Relaxed structures: LaAlO3

A uniaxial stress strained LaAlO3 along [001]. Positive strain is tensile. Indices refer to the conventional cell of the ordered crystal (I4/mcm). The atoms and the rest of the lattice relaxed, so that the only stress is the imposed one.

LaAlO3 (I4/mcm), -1% uniaxial strain along [001], relaxed in PBE (Quantum ESPRESSO):
{"group": "I4/mcm", "cell": {"a": 5.412, "c": 7.607}, "sites": [["Al", "4c", 0, 0, 0], ["La", "4b", 0, 0.5, 0.25], ["O", "4a", 0, 0, 0.25], ["O", "8h", 0.2184, 0.2816, 0]]}

LaAlO3 (I4/mcm), +1% uniaxial strain along [001], relaxed in PBE (Quantum ESPRESSO):
{"group": "I4/mcm", "cell": {"a": 5.381, "c": 7.761}, "sites": [["Al", "4c", 0, 0, 0], ["La", "4b", 0, 0.5, 0.25], ["O", "4a", 0, 0, 0.25], ["O", "8h", 0.2154, 0.2846, 0]]}

LaAlO3 (I4/mcm), +2% uniaxial strain along [001], relaxed in PBE (Quantum ESPRESSO):
{"group": "I4/mcm", "cell": {"a": 5.366, "c": 7.838}, "sites": [["Al", "4c", 0, 0, 0], ["La", "4b", 0, 0.5, 0.25], ["O", "4a", 0, 0, 0.25], ["O", "8h", 0.214, 0.286, 0]]}

LaAlO3 (I4/mcm), +2% uniaxial strain along [001], other dimensions held, relaxed in PBE (Quantum ESPRESSO):
{"group": "I4/mcm", "cell": {"a": 5.396, "c": 7.838}, "sites": [["Al", "4c", 0, 0, 0], ["La", "4b", 0, 0.5, 0.25], ["O", "4a", 0, 0, 0.25], ["O", "8h", 0.2136, 0.2864, 0]]}
